Relaxed structures: TiZr2N3

Films of TiZr2N3 with (10-10) faces were cut to different thicknesses. Each has the bulk's composition, and bare surfaces. Indices refer to the conventional cell of the ordered crystal (P-3m1). On the cubic axes of the simpler crystal in which Zr and Ti aren't told apart, (10-10) is of the type {211}. The in-plane lattice was held at the bulk's, and all atoms relaxed.

The (10-10) surface of TiZr2N3 (P-3m1), 5.5 Å film, relaxed in PBE (VASP):
12
Lattice="3.1801 0 0 0 7.748 0 0 0 17.5877" pbc="T T F"
N 0 2.886 6.727
Zr 0 6.279 6.688
Ti 1.59 3.71 7.448
N 1.59 7.607 7.395
Zr 0 1.282 8.089
N 0 5.147 8.396
N 1.59 2.601 9.191
Zr 1.59 6.466 9.498
Ti 0 4.038 10.14
N 0 0.141 10.193
Zr 1.59 1.469 10.9
N 1.59 4.862 10.861

The (10-10) surface of TiZr2N3 (P-3m1), 8.3 Å film, relaxed in PBE (VASP):
18
Lattice="3.1801 0 0 0 7.748 0 0 0 20.3402" pbc="T T F"
Zr 0 6.337 6.649
N 0 2.875 6.777
N 1.59 7.638 7.337
Ti 1.59 3.736 7.458
Zr 0 1.293 8.178
N 0 5.125 8.386
N 1.59 2.674 9.223
Zr 1.59 6.393 9.329
N 0 0 10.17
Ti 0 3.874 10.17
Zr 1.59 1.355 11.011
N 1.59 5.074 11.117
N 0 2.623 11.954
Zr 0 6.455 12.162
Ti 1.59 4.012 12.883
N 1.59 0.11 13.003
N 0 4.873 13.564
Zr 0 1.411 13.691

The (10-10) surface of TiZr2N3 (P-3m1), 11.0 Å film, relaxed in PBE (VASP):
24
Lattice="3.1801 0 0 0 7.748 0 0 0 23.0928" pbc="T T F"
Zr 0 6.308 6.648
N 0 2.857 6.789
N 1.59 7.648 7.328
Ti 1.59 3.705 7.481
Zr 0 1.256 8.171
N 0 5.104 8.382
N 1.59 2.644 9.246
Zr 1.59 6.406 9.299
N 0 0.026 10.15
Ti 0 3.961 10.163
Zr 1.59 1.368 11.07
N 1.59 5.045 11.12
N 0 2.703 11.973
Zr 0 6.38 12.023
Ti 1.59 3.787 12.93
N 1.59 7.722 12.943
Zr 0 1.342 13.794
N 0 5.104 13.846
N 1.59 2.644 14.711
Zr 1.59 6.492 14.922
Ti 0 4.043 15.612
N 0 0.1 15.765
N 1.59 4.891 16.304
Zr 1.59 1.44 16.445
